Relaxed structures from a DFT study of interstitial F in SnO2 (P42/mnm)

They can include metastable forms and reference structures, such as a clean host or a free molecule. Learned potentials proposed many of the starting structures, and made any amorphous part.

A periodic cell (FO48Sn24, charge -1), relaxed in r2SCAN:
73
Lattice="9.5187 0 0 0 9.5187 0 0 0 9.6027" pbc="T T T"
Sn 0.064 0.006 0.042
O 8.058 3.309 0.001
O 6.218 6.207 0.001
Sn 4.695 9.513 0.044
F 2.382 0.014 0.783
O 8.613 0.931 1.622
Sn 2.384 2.314 1.555
Sn 7.125 2.364 1.6
O 5.691 3.839 1.597
O 0.962 3.861 1.609
O 3.799 5.654 1.609
O 8.589 5.677 1.597
Sn 2.376 7.197 1.558
Sn 7.153 7.151 1.599
O 5.665 8.584 1.622
O 4.158 1.213 1.678
O 0.612 8.311 1.674
Sn 4.802 0.033 3.223
O 1.473 1.387 3.166
O 3.252 3.312 3.199
O 8.082 3.316 3.192
Sn 4.73 4.741 3.187
Sn 0.03 4.773 3.186
O 1.508 6.203 3.2
O 6.196 6.2 3.192
O 3.287 8.13 3.165
O 7.964 8.095 3.25
Sn 9.477 9.483 3.223
O 6.318 1.418 3.252
O 3.836 0.935 4.811
O 8.628 0.932 4.833
Sn 2.353 2.366 4.774
Sn 7.187 2.398 4.812
O 0.903 3.83 4.804
O 5.696 3.823 4.781
O 3.856 5.688 4.804
O 8.583 5.693 4.78
Sn 7.092 7.118 4.811
Sn 2.408 7.152 4.774
O 0.924 8.581 4.811
O 5.652 8.584 4.833
Sn 4.747 0.026 6.425
O 1.443 1.455 6.388
O 6.211 1.476 6.397
O 3.313 3.27 6.367
O 8.075 3.314 6.422
Sn 4.778 4.712 6.391
Sn 9.5 4.806 6.391
O 1.446 6.248 6.367
O 6.205 6.202 6.422
O 8.068 8.04 6.396
O 3.316 8.062 6.389
Sn 0.013 9.49 6.424
O 0.964 3.939 7.949
O 3.769 0.907 8.034
O 8.582 0.869 8
Sn 7.153 2.348 8.016
Sn 2.345 2.421 7.977
O 5.697 3.815 8.009
O 3.798 5.582 7.951
O 8.581 5.701 8.009
Sn 2.413 7.097 7.978
Sn 7.125 7.169 8.017
O 0.991 8.612 8.034
O 5.693 8.645 8.002
O 1.159 1.784 9.524
O 3.59 7.742 9.528
O 6.24 1.418 9.593
O 3.313 3.281 9.579
Sn 0.015 4.741 9.6
Sn 4.745 4.771 9.6
O 1.446 6.233 9.58
O 8.039 8.098 9.594

A periodic cell (FO48Sn24, charge +1), relaxed in r2SCAN:
73
Lattice="9.5187 0 0 0 9.5187 0 0 0 9.6027" pbc="T T T"
Sn 4.779 0.013 0.025
O 3.249 3.301 0.001
O 7.961 3.421 0.002
Sn 0.004 4.771 0.006
Sn 4.752 4.772 0.021
O 1.468 6.23 0.023
O 6.232 6.198 0.016
O 3.294 8.095 0.026
Sn 0.042 9.332 0.113
F 1.841 1.167 0.232
O 8.656 0.924 1.605
Sn 7.167 2.372 1.601
O 0.919 3.757 1.576
O 5.645 3.784 1.607
O 3.858 5.661 1.623
O 8.643 5.703 1.617
Sn 2.428 7.112 1.628
Sn 7.15 7.124 1.619
O 5.694 8.574 1.607
O 3.953 1 1.651
Sn 2.52 2.466 1.709
O 0.949 8.532 1.686
Sn 0.01 0.032 3.219
O 6.287 1.432 3.22
O 1.516 1.458 3.199
O 8.073 3.316 3.2
Sn 0.03 4.744 3.208
Sn 4.824 4.765 3.225
O 1.517 6.159 3.211
O 6.253 6.207 3.213
O 3.34 8.066 3.207
O 8.065 8.092 3.203
Sn 4.812 9.512 3.225
O 3.327 3.375 3.294
O 3.867 0.937 4.805
O 8.65 0.942 4.82
Sn 2.395 2.369 4.827
Sn 7.173 2.386 4.819
O 0.916 3.803 4.824
O 5.704 3.833 4.826
O 3.885 5.716 4.805
O 8.632 5.706 4.794
Sn 2.42 7.129 4.799
Sn 7.17 7.147 4.808
O 0.951 8.559 4.76
O 5.699 8.584 4.833
Sn 0.074 9.438 6.349
Sn 4.762 0.017 6.415
O 1.502 1.4 6.402
O 6.205 1.482 6.41
O 3.298 3.328 6.402
O 8.045 3.365 6.424
Sn 0.013 4.788 6.402
Sn 4.748 4.786 6.398
O 1.481 6.227 6.404
O 6.236 6.204 6.401
O 3.283 8.1 6.417
O 8.077 8.065 6.418
O 8.446 0.95 7.748
O 3.825 0.951 8.031
Sn 2.375 2.4 7.969
Sn 7.053 2.488 8.002
O 0.976 3.882 8.015
O 5.596 3.851 8.011
O 3.849 5.708 8.02
O 8.624 5.716 8.009
Sn 2.4 7.139 8.017
Sn 7.117 7.123 8
O 0.901 8.573 8.026
O 5.671 8.594 8.013
O 9.503 1.496 8.62
O 6.273 1.435 9.59
O 8.026 8.069 9.599

A periodic cell (FO48Sn24, atomic moments summing to 0.9 μB), relaxed in r2SCAN:
73
Lattice="9.5187 0 0 0 9.5187 0 0 0 9.6027" pbc="T T T"
Sn 4.744 0.031 0.011
F 2.333 0.059 0.03
O 6.242 1.441 0.008
O 1.193 1.758 0.009
O 3.315 3.292 0.008
O 8.066 3.304 0.009
Sn 4.779 4.751 0.01
Sn 9.504 4.765 0.01
O 1.451 6.215 0.009
O 6.218 6.207 0.009
O 3.514 7.824 0.01
O 8.034 8.071 0.008
Sn 0.012 9.477 0.011
O 8.605 0.901 1.61
O 3.93 1.038 1.642
Sn 2.397 2.427 1.629
Sn 7.15 2.358 1.609
O 5.689 3.813 1.613
O 0.945 3.886 1.623
O 3.823 5.635 1.62
O 8.591 5.699 1.614
Sn 2.37 7.093 1.624
Sn 7.129 7.154 1.608
O 0.825 8.47 1.643
O 5.673 8.609 1.61
Sn 4.773 0.015 3.214
O 1.474 1.423 3.18
O 6.259 1.437 3.229
O 3.286 3.324 3.244
O 8.071 3.308 3.198
Sn 4.77 4.744 3.215
Sn 9.512 4.772 3.216
O 1.48 6.192 3.242
O 6.212 6.205 3.199
O 3.289 8.091 3.184
O 8.021 8.075 3.229
Sn 9.507 9.496 3.214
O 3.836 0.932 4.811
O 8.635 0.941 4.811
Sn 2.353 2.358 4.811
Sn 7.173 2.386 4.812
O 0.89 3.803 4.81
O 5.699 3.823 4.809
O 3.874 5.71 4.81
O 8.584 5.692 4.809
Sn 7.108 7.127 4.812
Sn 2.41 7.154 4.812
O 0.927 8.583 4.81
O 5.647 8.573 4.811
Sn 4.772 0.016 6.408
O 1.471 1.425 6.44
O 6.254 1.44 6.394
O 3.288 3.322 6.378
O 8.072 3.309 6.423
Sn 4.771 4.742 6.404
Sn 9.512 4.775 6.403
O 1.477 6.195 6.382
O 6.211 6.204 6.422
O 3.292 8.088 6.437
O 8.026 8.072 6.393
Sn 9.509 9.495 6.408
O 8.604 0.9 8.011
O 3.917 1.026 7.983
Sn 2.395 2.427 7.992
Sn 7.151 2.36 8.011
O 5.689 3.813 8.008
O 0.944 3.887 7.997
O 3.825 5.635 8
O 8.591 5.698 8.008
Sn 2.373 7.094 7.998
Sn 7.129 7.152 8.011
O 0.837 8.482 7.983
O 5.674 8.61 8.012

A periodic cell (FO48Sn24, charge +2, atomic moments summing to 0.9 μB), relaxed in r2SCAN:
73
Lattice="9.5187 0 0 0 9.5187 0 0 0 9.6027" pbc="T T T"
O 3.3 3.31 0.024
Sn 0.046 4.786 0.013
Sn 4.754 4.808 0.03
O 6.231 6.218 0.013
O 1.458 6.269 0.028
O 8.052 8.042 0.007
O 3.304 8.087 0.024
Sn 4.789 9.512 0.018
F 1.708 1.305 0.124
Sn 0.05 9.304 0.141
O 8.658 0.916 1.6
O 3.895 0.959 1.624
Sn 7.159 2.352 1.616
O 0.94 3.775 1.582
O 5.697 3.814 1.592
O 3.859 5.66 1.636
O 8.618 5.665 1.61
Sn 2.444 7.115 1.639
Sn 7.147 7.119 1.625
O 5.715 8.595 1.608
Sn 2.518 2.465 1.708
O 1.006 8.579 1.7
Sn 0.016 0.038 3.23
O 6.256 1.444 3.22
O 1.497 1.479 3.201
O 8.096 3.285 3.197
Sn 0.029 4.74 3.216
Sn 4.835 4.76 3.226
O 1.495 6.175 3.21
O 6.253 6.217 3.216
O 3.356 8.048 3.217
O 8.1 8.073 3.198
Sn 4.797 9.509 3.222
O 3.361 3.346 3.291
O 3.834 0.909 4.809
O 8.639 0.93 4.836
Sn 2.392 2.363 4.831
Sn 7.17 2.387 4.815
O 0.933 3.808 4.829
O 5.742 3.865 4.831
O 3.88 5.711 4.795
O 8.619 5.674 4.808
Sn 2.419 7.117 4.803
Sn 7.182 7.146 4.806
O 0.985 8.582 4.758
O 5.725 8.599 4.826
Sn 0.101 9.435 6.335
O 6.147 1.51 6.383
O 3.337 3.337 6.375
O 8.075 3.305 6.447
Sn 0.023 4.762 6.414
Sn 4.76 4.82 6.386
O 1.462 6.237 6.42
O 6.24 6.228 6.404
O 8.126 8.04 6.416
O 3.284 8.088 6.419
Sn 4.761 9.51 6.405
O 1.474 1.446 6.464
O 8.282 0.812 7.76
O 3.848 0.943 8.031
Sn 2.484 2.45 7.967
Sn 6.975 2.497 7.969
O 0.991 3.843 8.039
O 5.6 3.899 8.016
O 3.832 5.702 8.018
O 8.616 5.675 8.021
Sn 2.403 7.149 8.018
Sn 7.139 7.123 8
O 0.92 8.639 8.042
O 5.702 8.603 8.005
O 9.247 1.475 8.576
O 6.255 1.462 9.586
O 8.038 3.334 9.581

A periodic cell (FO48Sn24, charge +1), relaxed in r2SCAN:
73
Lattice="9.5187 0 0 0 9.5187 0 0 0 9.6027" pbc="T T T"
Sn 0.16 0.037 0.038
O 8.549 7.728 0.362
O 8.614 0.939 1.524
O 3.862 0.97 1.541
Sn 7.163 2.42 1.548
O 5.719 3.895 1.54
O 5.725 8.627 1.538
Sn 2.405 2.429 1.563
O 0.951 3.879 1.552
O 8.53 5.6 1.612
O 3.874 5.735 1.574
Sn 7.087 7.087 1.647
Sn 2.422 7.178 1.575
O 1.102 8.742 1.635
Sn 4.78 0.036 3.144
O 6.243 1.483 3.143
O 1.457 6.254 3.147
Sn 9.516 0.052 3.155
O 1.437 1.531 3.16
O 3.314 3.341 3.159
O 8.1 3.293 3.169
Sn 0.026 4.768 3.177
Sn 4.772 4.759 3.168
O 6.187 6.235 3.228
O 3.366 8.072 3.172
O 8.071 8.097 3.171
O 3.847 0.987 4.737
O 3.815 5.697 4.748
Sn 2.394 7.16 4.747
O 0.954 8.616 4.707
O 8.616 0.951 4.782
Sn 2.375 2.42 4.756
Sn 7.15 2.404 4.762
O 5.679 3.841 4.773
O 0.937 3.882 4.789
O 8.599 5.724 4.763
Sn 7.161 7.202 4.766
O 5.697 8.654 4.763
Sn 4.726 0.057 6.34
O 3.306 3.348 6.348
Sn 4.732 4.814 6.337
O 6.205 6.245 6.313
O 3.247 8.138 6.346
Sn 0.084 9.492 6.294
O 1.461 1.481 6.368
O 6.258 1.47 6.393
O 8.057 3.356 6.367
Sn 9.512 4.819 6.372
O 1.431 6.293 6.37
O 8.076 8.134 6.356
F 8.731 1.16 7.886
Sn 2.4 2.459 7.949
Sn 7.058 2.536 7.948
Sn 7.07 7.159 7.895
O 5.563 8.569 7.902
O 3.843 0.998 7.958
O 0.931 3.905 7.964
O 5.658 3.956 7.956
O 3.836 5.748 7.951
O 8.565 5.747 7.971
Sn 2.387 7.188 7.963
O 0.896 8.673 7.978
O 7.777 8.7 9.098
Sn 4.781 0.034 9.539
O 1.463 1.55 9.54
O 6.237 1.508 9.517
O 8.091 3.317 9.53
O 3.321 3.362 9.561
Sn 0.001 4.819 9.575
Sn 4.746 4.835 9.567
O 1.462 6.275 9.577
O 6.23 6.305 9.557
O 3.294 8.123 9.557

A periodic cell (FO48Sn24, atomic moments summing to 0.9 μB), relaxed in r2SCAN:
73
Lattice="9.5187 0 0 0 9.5187 0 0 0 9.6027" pbc="T T T"
O 6.215 1.438 0.024
O 1.445 1.462 0.022
O 8.085 3.249 0.026
O 3.317 3.293 0.006
Sn 0.021 4.708 0.026
Sn 4.758 4.763 0.028
O 1.459 6.185 0.012
O 6.204 6.223 0.047
O 3.338 8.019 0.019
O 8.079 8.043 0.025
Sn 4.786 9.478 0.016
O 3.87 0.907 1.611
O 8.602 0.909 1.606
Sn 2.426 2.373 1.609
Sn 7.131 2.36 1.623
O 0.94 3.805 1.636
O 5.676 3.817 1.619
O 3.837 5.67 1.629
O 8.615 5.666 1.612
Sn 2.381 7.106 1.609
Sn 7.169 7.125 1.636
O 0.948 8.571 1.56
O 5.708 8.578 1.63
Sn 0.069 9.483 3.144
O 1.544 1.404 3.187
O 6.249 1.41 3.245
O 3.324 3.304 3.222
O 8.004 3.344 3.203
Sn 9.515 4.738 3.221
Sn 4.78 4.77 3.223
O 1.443 6.209 3.223
O 6.245 6.216 3.232
O 3.271 8.058 3.208
O 8.094 8.07 3.232
Sn 4.759 9.482 3.222
O 9.022 1.352 4.638
O 3.844 0.907 4.806
Sn 2.4 2.364 4.819
Sn 7.106 2.401 4.831
O 0.927 3.804 4.819
O 5.684 3.86 4.817
O 8.585 5.638 4.814
O 3.829 5.672 4.823
Sn 2.383 7.123 4.824
O 5.566 8.46 4.832
O 0.89 8.587 4.799
Sn 7.169 7.144 4.854
F 7.597 0.146 5.306
O 1.487 1.403 6.424
O 6.038 1.617 6.45
O 3.311 3.285 6.425
O 8.066 3.27 6.424
Sn 4.759 4.748 6.427
Sn 9.513 4.747 6.426
O 1.452 6.198 6.421
O 6.211 6.203 6.434
O 3.275 8.067 6.424
Sn 0.011 9.466 6.421
Sn 4.75 9.516 6.418
O 8.275 7.795 6.501
O 3.823 0.876 8.043
O 8.555 0.885 7.97
Sn 2.39 2.348 8.018
Sn 7.114 2.382 8.026
O 0.941 3.807 8.011
O 5.706 3.874 8.046
O 3.832 5.673 8.023
Sn 2.38 7.123 8.022
Sn 7.154 7.083 8.044
O 0.964 8.608 8.036
O 5.742 8.604 7.993
O 8.566 5.583 8.059
Sn 9.51 0.003 9.591

A periodic cell (FO48Sn24, atomic moments summing to 0.9 μB), relaxed in r2SCAN:
73
Lattice="9.5187 0 0 0 9.5187 0 0 0 9.6027" pbc="T T T"
O 1.462 1.496 0.02
O 8.119 3.292 0.01
Sn 4.8 4.794 0.007
O 6.217 6.287 0.019
O 3.356 8.015 0.019
Sn 4.76 9.512 0.001
O 3.858 0.932 1.601
O 8.604 0.909 1.594
Sn 2.424 2.41 1.592
Sn 7.158 2.37 1.571
O 5.726 3.847 1.598
O 0.979 3.875 1.594
O 3.847 5.661 1.611
O 8.617 5.705 1.588
Sn 2.405 7.126 1.599
Sn 7.176 7.177 1.598
O 0.964 8.6 1.588
O 5.73 8.641 1.601
O 8.11 3.319 3.144
Sn 0.056 0.002 3.188
Sn 4.777 0.009 3.201
O 1.495 1.474 3.183
O 6.24 1.472 3.196
O 3.352 3.308 3.204
Sn 0.024 4.788 3.188
Sn 4.806 4.766 3.204
O 1.477 6.227 3.201
O 6.244 6.237 3.188
O 3.332 8.06 3.19
O 8.098 8.084 3.206
Sn 7.229 2.414 4.736
O 3.847 0.928 4.798
O 8.695 0.967 4.768
Sn 2.394 2.406 4.794
O 0.916 3.838 4.782
O 5.747 3.844 4.799
O 3.879 5.679 4.799
O 8.605 5.692 4.795
Sn 2.419 7.13 4.797
Sn 7.158 7.159 4.796
O 0.969 8.594 4.793
O 5.67 8.583 4.793
O 6.673 1.086 6.304
Sn 0.044 0.006 6.393
O 1.486 1.467 6.383
O 8.06 3.324 6.378
O 3.182 3.451 6.405
Sn 0.029 4.778 6.395
Sn 4.8 4.757 6.416
O 1.474 6.227 6.399
O 6.226 6.253 6.391
O 3.336 8.031 6.391
O 8.094 8.085 6.396
Sn 4.741 9.514 6.406
F 5.104 2.203 6.72
O 3.675 0.758 8.04
O 8.675 0.971 8.004
Sn 2.385 2.378 8
Sn 7.19 2.415 7.997
O 0.918 3.83 8
O 5.874 4.023 8.048
O 3.859 5.686 8.008
O 8.611 5.696 7.995
Sn 2.411 7.144 8.003
Sn 7.159 7.152 7.999
O 0.96 8.602 7.999
O 5.705 8.623 7.996
O 6.202 1.487 9.546
Sn 0.04 0.016 9.596
O 3.379 3.286 9.572
Sn 0.024 4.772 9.596
O 1.473 6.223 9.596
O 8.1 8.085 9.587

A periodic cell (FO48Sn24, charge -1), relaxed in r2SCAN:
73
Lattice="9.5187 0 0 0 9.5187 0 0 0 9.6027" pbc="T T T"
O 3.325 3.313 0.019
O 8.007 3.321 0.04
Sn 9.496 4.734 0.015
Sn 4.799 4.764 0.011
O 1.445 6.189 0.023
O 6.273 6.203 0.012
O 8.059 8.122 0
Sn 4.726 9.48 0.042
Sn 0.049 0.033 0.053
O 1.585 1.396 0.087
O 3.219 8.085 0.067
O 8.608 0.933 1.644
Sn 2.438 2.39 1.641
Sn 7.119 2.355 1.608
O 0.939 3.81 1.607
O 5.665 3.817 1.633
O 3.836 5.687 1.607
O 8.623 5.679 1.632
Sn 2.344 7.111 1.636
Sn 7.172 7.139 1.595
O 5.684 8.566 1.632
O 3.885 0.928 1.659
O 0.901 8.574 1.659
O 6.212 1.44 3.221
O 1.46 1.467 3.225
O 8.072 3.261 3.2
Sn 0.024 4.698 3.216
Sn 4.747 4.794 3.22
O 1.452 6.19 3.245
O 6.212 6.233 3.191
O 3.313 8.034 3.225
O 8.075 8.057 3.211
Sn 4.783 9.478 3.249
Sn 9.518 0.014 3.255
O 3.317 3.311 3.251
O 3.834 0.871 4.823
Sn 2.395 2.343 4.844
Sn 7.11 2.404 4.812
O 0.941 3.806 4.838
O 5.712 3.905 4.787
O 8.556 5.561 4.768
O 3.831 5.696 4.837
Sn 7.176 7.085 4.799
Sn 2.363 7.156 4.841
O 0.943 8.64 4.831
O 8.537 0.899 4.861
O 5.752 8.6 4.866
O 8.381 7.695 6.325
O 1.492 1.4 6.417
O 5.981 1.7 6.377
O 3.307 3.297 6.433
O 8.069 3.282 6.408
Sn 4.777 4.739 6.432
Sn 9.502 4.768 6.424
O 1.467 6.19 6.428
O 6.213 6.223 6.408
O 3.272 8.085 6.424
Sn 4.791 9.513 6.462
Sn 9.445 9.506 6.481
F 7.294 9.477 7.283
Sn 7.171 2.31 8
Sn 2.36 2.357 8.031
O 0.937 3.838 8.025
O 5.722 3.838 8.035
O 8.569 5.65 8.042
O 3.837 5.674 8.028
Sn 2.386 7.135 8.03
Sn 7.161 7.205 7.975
O 3.85 0.927 8.05
O 8.98 1.266 8.126
O 5.405 8.339 8.079
O 0.894 8.568 8.052
O 6.249 1.375 9.599

A periodic cell (FO48Sn24, charge -1), relaxed in r2SCAN:
73
Lattice="9.5187 0 0 0 9.5187 0 0 0 9.6027" pbc="T T T"
Sn 0.137 0.041 0.004
Sn 4.657 0.001 0.005
O 8.057 3.33 -0.001
O 6.246 6.229 -0.001
F 2.378 0.037 0.064
O 8.61 0.91 1.605
Sn 2.37 2.427 1.586
Sn 7.148 2.36 1.589
O 5.713 3.839 1.599
O 0.984 3.958 1.634
O 3.807 5.605 1.631
O 8.593 5.715 1.598
Sn 2.414 7.131 1.589
Sn 7.159 7.194 1.588
O 5.696 8.643 1.605
O 3.94 1.063 1.653
O 0.843 8.489 1.656
Sn 4.789 0.042 3.205
O 1.461 1.455 3.175
O 6.268 1.466 3.23
O 3.297 3.316 3.223
O 8.091 3.325 3.181
Sn 4.778 4.745 3.201
Sn 0.008 4.81 3.201
O 1.488 6.239 3.225
O 6.213 6.229 3.181
O 3.323 8.102 3.177
O 8.034 8.088 3.231
Sn 9.514 9.512 3.208
O 3.836 0.942 4.802
O 8.634 0.954 4.804
Sn 2.363 2.386 4.797
Sn 7.198 2.416 4.802
O 0.906 3.846 4.8
O 5.72 3.847 4.799
O 3.878 5.709 4.801
O 8.582 5.709 4.798
Sn 7.101 7.139 4.803
Sn 2.422 7.172 4.798
O 0.949 8.614 4.802
O 5.667 8.603 4.804
Sn 4.784 0.041 6.401
O 1.457 1.462 6.419
O 6.258 1.472 6.375
O 3.303 3.311 6.375
O 8.091 3.325 6.421
Sn 4.781 4.742 6.399
Sn 0.004 4.813 6.397
O 1.481 6.246 6.374
O 6.213 6.229 6.421
O 3.328 8.094 6.418
O 8.044 8.084 6.374
Sn 0.001 9.513 6.399
O 8.608 0.905 7.999
O 3.902 1.032 7.961
Sn 2.366 2.433 8.008
Sn 7.15 2.358 8.014
O 5.713 3.837 8.002
O 0.985 3.964 7.962
O 3.807 5.6 7.966
O 8.592 5.716 8.002
Sn 2.418 7.125 8.008
Sn 7.156 7.195 8.014
O 0.882 8.521 7.958
O 5.698 8.648 8
O 6.21 1.445 9.602
O 1.107 1.919 9.595
O 3.351 3.296 9.599
Sn 0.009 4.766 9.601
Sn 4.783 4.79 9.601
O 1.443 6.255 9.6
O 3.658 7.667 9.596
O 8.097 8.113 9.601

A periodic cell (FO48Sn24, charge +2, atomic moments summing to 0.9 μB), relaxed in r2SCAN:
73
Lattice="9.5187 0 0 0 9.5187 0 0 0 9.6027" pbc="T T T"
Sn 0.225 0.083 0.04
O 8.557 7.762 0.385
O 8.62 0.929 1.506
O 3.867 0.975 1.543
Sn 7.167 2.416 1.548
O 5.717 3.889 1.542
O 5.729 8.622 1.528
Sn 2.419 2.446 1.569
O 0.958 3.896 1.552
O 8.52 5.607 1.611
O 3.873 5.732 1.571
Sn 2.428 7.176 1.58
O 1.111 8.745 1.637
Sn 7.051 7.056 1.665
Sn 4.785 0.04 3.144
O 6.249 1.48 3.14
O 1.45 6.264 3.146
O 8.07 8.09 3.149
Sn 9.512 0.055 3.155
O 1.429 1.536 3.15
O 3.31 3.337 3.169
O 8.106 3.291 3.167
Sn 4.764 4.749 3.173
Sn 0.024 4.773 3.179
O 6.175 6.223 3.246
O 3.37 8.074 3.172
O 3.842 0.983 4.737
O 3.803 5.693 4.744
Sn 2.393 7.164 4.748
O 0.947 8.616 4.709
O 8.606 0.941 4.781
Sn 2.36 2.41 4.757
Sn 7.152 2.405 4.762
O 5.674 3.832 4.774
O 0.933 3.885 4.79
O 8.598 5.732 4.765
Sn 7.165 7.209 4.76
O 5.705 8.659 4.76
Sn 4.732 0.061 6.34
O 3.299 3.347 6.339
Sn 4.717 4.806 6.331
O 6.182 6.235 6.28
O 3.259 8.137 6.347
Sn 0.074 9.495 6.296
O 1.452 1.484 6.376
O 6.264 1.467 6.393
O 8.062 3.353 6.369
Sn 9.511 4.822 6.374
O 1.427 6.299 6.372
O 8.066 8.126 6.375
F 8.73 1.149 7.91
Sn 2.409 2.474 7.942
Sn 7.059 2.533 7.946
Sn 7.017 7.109 7.865
O 5.581 8.574 7.912
O 3.85 1.004 7.956
O 0.934 3.918 7.968
O 5.658 3.957 7.952
O 3.835 5.749 7.956
O 8.555 5.755 7.978
Sn 2.388 7.19 7.957
O 0.904 8.684 7.982
O 7.859 8.636 9.075
Sn 4.769 0.039 9.54
O 6.265 1.475 9.515
O 1.492 1.585 9.542
O 8.083 3.319 9.531
O 3.327 3.367 9.56
Sn 4.747 4.826 9.568
Sn 9.508 4.811 9.577
O 1.42 6.309 9.58
O 6.229 6.3 9.56
O 3.287 8.123 9.556

A periodic cell (FO96Sn48, charge -1), relaxed in r2SCAN:
145
Lattice="-9.5187 -9.5187 0 9.5187 -9.5187 0 0 -9.5187 9.6027" pbc="T T T"
O -1.461 -15.725 -0.001
Sn 0.015 -14.295 0.001
O -3.299 -12.832 -0.001
O 6.213 -12.821 0.002
O -1.458 -10.968 0.01
Sn -9.447 -9.515 0.038
Sn -4.832 -9.52 0.041
Sn -0.003 -9.516 0.005
Sn 4.762 -9.523 0.006
O 6.217 -8.07 0.01
O -1.454 -6.218 0.003
Sn 4.745 -4.744 0.001
F -7.137 -9.504 0.787
O -0.916 -18.109 1.618
Sn -2.376 -16.657 1.602
Sn 2.381 -16.731 1.56
O -3.837 -15.205 1.599
O 0.958 -15.179 1.618
O -5.716 -13.379 1.619
O -0.923 -13.353 1.599
O 3.829 -13.357 1.591
Sn -2.384 -11.901 1.602
Sn 2.376 -11.902 1.595
Sn 7.155 -11.884 1.6
Sn -7.141 -11.833 1.563
O -3.843 -10.449 1.618
O 0.927 -10.443 1.605
O 5.676 -10.446 1.606
O -0.916 -8.593 1.605
O 3.833 -8.595 1.605
Sn -2.397 -7.156 1.601
Sn 2.383 -7.137 1.596
O -3.825 -5.678 1.602
O 0.931 -5.681 1.591
O -0.933 -3.841 1.602
O -8.909 -10.727 1.671
O -5.358 -8.305 1.677
O -1.553 -20.459 3.246
Sn -0.039 -19.07 3.216
O -3.308 -17.581 3.205
O 1.472 -17.647 3.175
O -6.214 -15.741 3.204
O -1.457 -15.731 3.204
O 3.257 -15.719 3.195
Sn -4.768 -14.277 3.195
Sn 0.01 -14.282 3.195
Sn 4.74 -14.295 3.194
O -8.018 -12.839 3.196
O -3.302 -12.827 3.204
O 1.455 -12.816 3.204
O 6.192 -12.831 3.191
O -1.452 -10.976 3.205
O 3.305 -10.976 3.197
O -6.231 -10.91 3.175
Sn -4.719 -9.488 3.217
Sn 0.002 -9.519 3.209
Sn 4.757 -9.52 3.21
O -3.203 -8.1 3.248
O 1.454 -8.063 3.197
O -1.434 -6.207 3.192
Sn 0.018 -4.745 3.194
O 0.912 -19.969 4.808
O -0.928 -18.106 4.813
O 3.847 -18.107 4.809
Sn -2.384 -16.654 4.805
Sn 2.368 -16.676 4.78
O -8.599 -15.189 4.805
O -3.835 -15.197 4.798
O 0.91 -15.223 4.802
O 5.697 -15.218 4.787
O -0.924 -13.36 4.797
O 3.839 -13.368 4.805
O -5.669 -13.335 4.802
O 8.58 -13.339 4.786
Sn -7.126 -11.881 4.781
Sn -2.375 -11.904 4.805
Sn 2.389 -11.906 4.797
Sn 7.089 -11.912 4.81
O -3.831 -10.452 4.813
O 0.936 -10.448 4.808
O 5.652 -10.443 4.822
O -0.893 -8.595 4.822
O 3.823 -8.591 4.808
Sn -2.33 -7.126 4.811
Sn 2.37 -7.132 4.797
Sn -0.014 -23.747 6.394
O 1.455 -22.309 6.381
O -1.469 -20.497 6.399
O 3.309 -20.482 6.396
Sn -4.777 -19.025 6.423
Sn -0.007 -19.047 6.407
Sn 4.767 -19.029 6.407
O -3.323 -17.569 6.402
O 1.451 -17.594 6.396
O 6.228 -17.578 6.399
O 3.304 -15.765 6.382
O -6.207 -15.73 6.391
O -1.461 -15.735 6.407
O 8.079 -15.72 6.418
Sn -4.755 -14.274 6.4
Sn -0.004 -14.284 6.399
Sn 4.772 -14.328 6.394
O -3.298 -12.823 6.407
O 1.448 -12.827 6.391
O 6.199 -12.836 6.418
O -1.436 -10.989 6.402
O 3.311 -10.987 6.396
Sn 0.017 -9.531 6.422
O 1.447 -8.051 6.395
O 0.962 -24.618 7.956
O -0.933 -22.851 8.013
O 3.836 -22.87 7.999
Sn -2.396 -21.398 8.01
Sn 2.379 -21.416 7.995
O 0.923 -19.963 8.007
O 5.678 -19.962 8.001
O -3.821 -19.915 8.009
O 8.577 -18.162 8.008
O -5.748 -18.129 8.028
O -0.918 -18.113 8
O 3.837 -18.113 8.007
Sn -2.383 -16.668 8.009
Sn 2.38 -16.66 7.995
Sn 7.154 -16.677 8.01
Sn -7.172 -16.618 7.987
O -3.832 -15.201 8
O 0.923 -15.207 7.999
O 5.692 -15.225 8.012
O 3.799 -13.454 7.958
O -0.928 -13.357 8
Sn -2.376 -11.889 8.009
Sn 2.411 -11.938 7.988
O 0.989 -10.426 8.028
O 1.158 -26.769 9.528
O -5.929 -20.816 9.534
O 1.453 -22.333 9.599
O 3.304 -20.491 9.599
O 8.043 -20.461 9.587
O -3.282 -17.615 9.586
O 1.455 -17.585 9.599
O -6.208 -15.744 9.586
O 3.307 -15.743 9.599
Sn -4.758 -14.283 9.602
Sn -0.002 -14.275 9.602
O 1.449 -12.816 9.586
